Computed properties of AuCuSn2 (Pnnm)

The starting structure is that of AuSn (P6_3/mmc), with 1/2 of the Au replaced by Cu in one ordered arrangement.

How was it computed?
Structure relaxed by PBEsol in the program GPAW. Relaxed separately: the machine-learned potential PET-OMat-S.

Computing times, on virtual CPUs of a shared server
Method | k-points | One run
PBEsol (GPAW) | 7×5×8 | 3.4 min on 6 CPUs
PET-OMat-S | n/a | under 1 s on 1 CPU
One run is the wall time to compute the 8-atom cell from scratch, at fixed geometry with those k-points, plus any analysis of its bands, orbitals and charges, which differs between methods.

The density of states is a broadened average over interpolated bands, and can be 20% or more from the value at the Fermi level itself.

Where are the atoms?
The crystal is orthorhombic (Pnnm). Its primitive cell in extended XYZ format, in Å:
8
Lattice="5.2479 0 0 0 7.2615 0 0 0 4.3068" pbc="T T T"
Cu 2.624 0 0
Cu 0 3.631 2.153
Sn 3.842 1.146 2.153
Sn 1.218 2.485 0
Sn 4.03 4.777 0
Sn 1.406 6.115 2.153
Au 0 0 0
Au 2.624 3.631 2.153

What does the calculation predict?
Property | PBEsol | PET-OMat-S
Formation energy (eV/atom) | −0.150 | −0.123
Volume per atom (Å³) | 20.52 | 21.76
Bulk modulus (GPa) | n/a | 75
Density of states at E_F (states/eV per atom) | 0.32 | n/a

It has no band gap in PBEsol.

What is known of its stability?
At 0 K, PET-OMat-S finds no imaginary vibration in a supercell of 32 atoms.